Relaxed structures: ScHfTaO6

Biaxial strain was applied to ScHfTaO6 in the (0001) plane. Positive strain is tensile. The atoms and the rest of the lattice relaxed, so that the only stress is the imposed one.

ScHfTaO6 (P-31c), relaxed in HSE06 (VASP):
{"group": "P-31c", "cell": {"a": 5.258, "c": 9.059}, "sites": [["Hf", "2c", "1/3", "2/3", 0.25], ["O", "12i", 0.0122, 0.3493, 0.6328], ["Sc", "2b", 0, 0, 0], ["Ta", "2d", "1/3", "2/3", 0.75]]}

ScHfTaO6 (P-31c), -0.75% biaxial strain in the (0001) plane, relaxed in HSE06 (VASP):
{"group": "P-31c", "cell": {"a": 5.218, "c": 9.134}, "sites": [["Hf", "2c", "1/3", "2/3", 0.25], ["O", "12i", 0.0121, 0.3487, 0.6328], ["Sc", "2b", 0, 0, 0], ["Ta", "2d", "1/3", "2/3", 0.75]]}

ScHfTaO6 (P-31c), -0.75% biaxial strain in the (0001) plane, relaxed in PBEsol (GPAW):
{"group": "P-31c", "cell": {"a": 5.22, "c": 9.086}, "sites": [["Hf", "2c", "1/3", "2/3", 0.25], ["O", "12i", 0.013, 0.3473, 0.6311], ["Sc", "2b", 0, 0, 0], ["Ta", "2d", "1/3", "2/3", 0.75]]}

ScHfTaO6 (P-31c), -0.75% biaxial strain in the (0001) plane, relaxed in r2SCAN (VASP):
{"group": "P-31c", "cell": {"a": 5.228, "c": 9.125}, "sites": [["Hf", "2c", "1/3", "2/3", 0.25], ["O", "12i", 0.0114, 0.3483, 0.6322], ["Sc", "2b", 0, 0, 0], ["Ta", "2d", "1/3", "2/3", 0.75]]}

ScHfTaO6 (P-31c), -1.5% biaxial strain in the (0001) plane, relaxed in HSE06 (VASP):
{"group": "P-31c", "cell": {"a": 5.179, "c": 9.214}, "sites": [["Hf", "2c", "1/3", "2/3", 0.25], ["O", "12i", 0.0119, 0.3481, 0.6328], ["Sc", "2b", 0, 0, 0], ["Ta", "2d", "1/3", "2/3", 0.75]]}

ScHfTaO6 (P-31c), -1.5% biaxial strain in the (0001) plane, relaxed in PBEsol (GPAW):
{"group": "P-31c", "cell": {"a": 5.181, "c": 9.167}, "sites": [["Hf", "2c", "1/3", "2/3", 0.25], ["O", "12i", 0.0128, 0.3468, 0.6311], ["Sc", "2b", 0, 0, 0], ["Ta", "2d", "1/3", "2/3", 0.75]]}

ScHfTaO6 (P-31c), -1.5% biaxial strain in the (0001) plane, relaxed in r2SCAN (VASP):
{"group": "P-31c", "cell": {"a": 5.188, "c": 9.202}, "sites": [["Hf", "2c", "1/3", "2/3", 0.25], ["O", "12i", 0.0113, 0.3477, 0.6322], ["Sc", "2b", 0, 0, 0], ["Ta", "2d", "1/3", "2/3", 0.75]]}

ScHfTaO6 (P-31c), -2.25% biaxial strain in the (0001) plane, relaxed in HSE06 (VASP):
{"group": "P-31c", "cell": {"a": 5.139, "c": 9.292}, "sites": [["Hf", "2c", "1/3", "2/3", 0.25], ["O", "12i", 0.0118, 0.3475, 0.6329], ["Sc", "2b", 0, 0, 0], ["Ta", "2d", "1/3", "2/3", 0.75]]}

ScHfTaO6 (P-31c), -2.25% biaxial strain in the (0001) plane, relaxed in PBEsol (GPAW):
{"group": "P-31c", "cell": {"a": 5.142, "c": 9.248}, "sites": [["Hf", "2c", "1/3", "2/3", 0.25], ["O", "12i", 0.0127, 0.3462, 0.6311], ["Sc", "2b", 0, 0, 0], ["Ta", "2d", "1/3", "2/3", 0.75]]}

ScHfTaO6 (P-31c), -2.25% biaxial strain in the (0001) plane, relaxed in r2SCAN (VASP):
{"group": "P-31c", "cell": {"a": 5.149, "c": 9.281}, "sites": [["Hf", "2c", "1/3", "2/3", 0.25], ["O", "12i", 0.0111, 0.347, 0.6322], ["Sc", "2b", 0, 0, 0], ["Ta", "2d", "1/3", "2/3", 0.75]]}

ScHfTaO6 (P-31c), -2.25% biaxial strain in the (0001) plane, other dimensions held, relaxed in HSE06 (VASP):
{"group": "P-31c", "cell": {"a": 5.139, "c": 9.059}, "sites": [["Hf", "2c", "1/3", "2/3", 0.25], ["O", "12i", 0.0116, 0.3478, 0.6312], ["Sc", "2b", 0, 0, 0], ["Ta", "2d", "1/3", "2/3", 0.75]]}

ScHfTaO6 (P-31c), -2.25% biaxial strain in the (0001) plane, other dimensions held, relaxed in PBEsol (GPAW):
{"group": "P-31c", "cell": {"a": 5.142, "c": 9.008}, "sites": [["Hf", "2c", "1/3", "2/3", 0.25], ["O", "12i", 0.0126, 0.3467, 0.6293], ["Sc", "2b", 0, 0, 0], ["Ta", "2d", "1/3", "2/3", 0.75]]}

ScHfTaO6 (P-31c), -2.25% biaxial strain in the (0001) plane, other dimensions held, relaxed in r2SCAN (VASP):
{"group": "P-31c", "cell": {"a": 5.149, "c": 9.049}, "sites": [["Hf", "2c", "1/3", "2/3", 0.25], ["O", "12i", 0.011, 0.3474, 0.6305], ["Sc", "2b", 0, 0, 0], ["Ta", "2d", "1/3", "2/3", 0.75]]}
